In7AlP8 (F-43m)

In7AlP8 was modelled from In7AlAs8 (F-43m; itself made from InAs by substitution) by replacing As by P.

r2SCAN: meta-GGA DFT (our DFT code), gave the structure
G0W0@r2SCAN: many-body GW (VASP), at the r2SCAN geometry

Computing times, on virtual CPUs of a shared AMD EPYC server
Method | k-points | One run
r2SCAN (our DFT code) | 4×4×4 | not given
SCAN (GPAW) | 4×4×4 | 5.6 min on 2 CPUs
TASK (GPAW) | 4×4×4 | 3.3 min on 2 CPUs
M06-HF (VASP) | 2×2×2 | not given
HSE06 (VASP) | 2×2×2 | not given
G0W0@r2SCAN (VASP) | 2×2×2 | not given
evGW@r2SCAN (VASP) | 2×2×2 | not given
One run is the wall time to compute the 16-atom cell from scratch, at fixed geometry with those k-points, plus any analysis of its bands, orbitals and charges, which differs between methods. Semilocal runs correct the energies, forces and stresses of HSE06 (VASP) for a coarse k-mesh, and a single run's time leaves them out.

The G0W0@r2SCAN gap is rough, as its basis and k-mesh aren't fully converged. The formation energy's elemental references include orthorhombic P. For the thermal conductivity, force constants were fitted to randomly displaced supercells, with k-meshes of their own, for the phonons' Boltzmann equation with three-phonon, four-phonon and isotope scattering. The crystal is perfect, ordered and at its 0 K volume, and conduction and scattering by electrons are left out. With r2SCAN or PBEsol, half of about 90 measured crystals came within a fifth and nine in ten within a factor of 2, not counting the softest and most anharmonic, for which no value is given. A random alloy can conduct several times less than an ordered one, and tens of times less if its masses differ widely. A learned potential lacks long-range dipole forces, and is typically 10 to 25% from DFT.

Method | Band gap (eV) | Formation energy (eV/atom) | Volume per atom (Å³) | Mean lattice thermal conductivity at 300 K (W/(m K))
r2SCAN | 1.32 | −0.413 | 25.04 | 37.4
G0W0@r2SCAN | 1.62 | n/a | n/a | n/a

In r2SCAN the gap is direct; the valence edge is mainly P p; the conduction edge is mainly In s and P s. evGW@r2SCAN tends to overestimate gaps. The self-consistent evGW@r2SCAN in the program VASP gives a band gap of 1.72 eV. M06-HF typically makes a semiconductor's gap 4.5 eV too wide. The hybrid M06-HF in the program VASP disagrees on the band gap, giving 6.01 eV. PBEsol in our DFT code disagrees on the formation energy, giving −0.247 eV/atom. The tight-binding model GFN1-xTB has no result, as it failed a test of convergence.

At 0 K, r2SCAN finds no imaginary vibration at the zone centre.

data_In7AlP8
_symmetry_space_group_name_H-M 'F-43m'
_symmetry_Int_Tables_number 216
_cell_length_a 11.702
_cell_length_b 11.702
_cell_length_c 11.702
_cell_angle_alpha 90
_cell_angle_beta 90
_cell_angle_gamma 90
loop_
_atom_site_label
_atom_site_fract_x
_atom_site_fract_y
_atom_site_fract_z
Al1 0.25 0.25 0.75
P1 0.125 0.125 0.125
P2 0.1306 0.1306 0.6306
In1 0 0 0.2506
In2 0.25 0.25 0.25